Computed properties of NdMnO3 (Pm-3m)

NdMnO3 was derived from NdCrO3 (Pm-3m) by replacing Cr by Mn.

Method
The geometry is from PBEsol (VASP, 520 eV cutoff) under symmetry constraints. Values from the machine-learned potential PET-OMat-S follow a separate relaxation.

Computing times, on virtual CPUs of a shared AMD EPYC server
Method | k-points | One run
PBEsol (VASP) | 9×9×9 | 2.5 min on 8 CPUs
PET-OMat-S | n/a | under 1 s on 1 CPU
One run is the wall time to compute the 10-atom cell from scratch, at fixed geometry with those k-points, plus any analysis of its bands, orbitals and charges, which differs between methods.

A machine-learned potential finds that this structure, once disturbed, distorts and gains at least 119 meV per atom. PBEsol often misses the gap of magnetic compounds like this one. The formation energy's elemental references include antiferromagnetic fcc Mn. PBEsol: Without U the 4f levels lie too near the Fermi level. Bulk NdMnO3 was computed with one antiparallel order, which can lower its symmetry. At its relaxed geometry under PBEsol, the parallel order ends about 80 meV per magnetic atom lower, so the moment, gap and stability given are not the ground state's.

Structure
{"space_group": "Pm-3m (No. 221)", "abc_angstrom": [3.788, 3.788, 3.788], "angles": [90, 90, 90], "sites": [["O", "3c", 0, 0.5, 0.5], ["Mn", "1b", 0.5, 0.5, 0.5], ["Nd", "1a", 0, 0, 0]]}

Mn has 6 O at 1.89 Å.

Properties
Property | PBEsol | PET-OMat-S
Formation energy (eV/atom) | −2.581 | n/a
Volume per atom (Å³) | 10.87 | 12.00

It has no band gap in PBEsol.

Experiment
A sample of this composition has been made, with a cell that fits Pnma (Massa et al., 2013).

Stability
At 0 K, PET-OMat-S finds it unstable, with imaginary vibration at the zone centre (down to 255i cm⁻¹).